Crystal record: SmPtCoGe2 (P4/nmm)

The starting structure is that of LaPt2Ge2 (P21/c), with La replaced by Sm, and the Pt on one of its sites replaced by Co.

VASP relaxed the atoms and the lattice in PBE, with PBE PAW potentials (Co, Ge_d, Sm_3, Pt), a 520 eV cutoff, Gaussian smearing of 0.1 eV and 3×6×3 k-points along the computed cell's own vectors. The spins are collinear and spin–orbit coupling is left out, so no moment has an orbital part. An atom's moment is the part within a sphere round it, so the atoms' moments needn't add up to the cell's. In a test, a search of spin orders like the one below ended with antiparallel spins for three in four known antiferromagnets, and with parallel ones for seven in eight ferromagnets.

Computing times, on virtual CPUs of a shared Intel Xeon server
Method | k-points | Work | Runs | Total CPU time
PBE (VASP) | 3×6×3 | 1 cell of 20 atoms, relaxed | 6 | 7.4 h
A total includes any relaxation, mostly from another method's geometry, and further runs for band edges, spin states, other properties or references, whose cells and meshes can differ.

The 4f electrons of Sm are frozen in the core, as in Sm³⁺, so no computed moment includes theirs. By Hund's rules the free ion has 0.71 μB, from spin and orbit together, and a crystal's field can lower that. The PBE formation energy is against the pure elements, each relaxed by the same method, and has no fitted corrections. In a test on known compounds, such values lay typically 0.05 eV per atom from measured enthalpies, and over 0.18 in one case of ten. It doesn't show whether the crystal is stable against other compounds.

The crystal is tetragonal, P4/nmm (No. 129, origin choice 1), with a = 4.157 Å, c = 10.358 Å. These and the sites are of the conventional cell, and the computed one has 20 atoms.

Element | Site | Position | Spin moment in PBE, without the 4f electrons of Sm (μB)
Co | 2b | 0, 0, 1/2 | 0.41
Ge | 2a | 0, 0, 0 | 0.00
Ge | 2c | 0, 1/2, 0.3875 | −0.01
Sm | 2c | 1/2, 0, 0.2656 | 0.00
Pt | 2c | 0, 1/2, 0.1444 | −0.01

Net spin moment of the 20-atom cell, without the 4f electrons of Sm: PBE gives 1.53 μB
Formation energy: PBE gives −0.731 eV/atom
Volume: PBE gives 17.90 Å³ per atom

In PBE the state given has parallel spins, and no gap or one of under 0.1 eV. Its spins started with sizes of 2.5 μB on Co. The crystal was first relaxed from a start with parallel spins, and two other patterns of signs were then tried at that geometry. The first state is the one given. The nearest other had no atom with a moment of 0.1 μB or more, with a net moment of 0.00 μB for this cell, and lay 16 meV per atom of Co above it. An order that wasn't tried may lie lower. The relaxation kept the symmetry of the atoms and their starting spins. Any distortions of under 0.02 Å were then averaged out. The crystal started in the space group P21/c and ended in P4/nmm.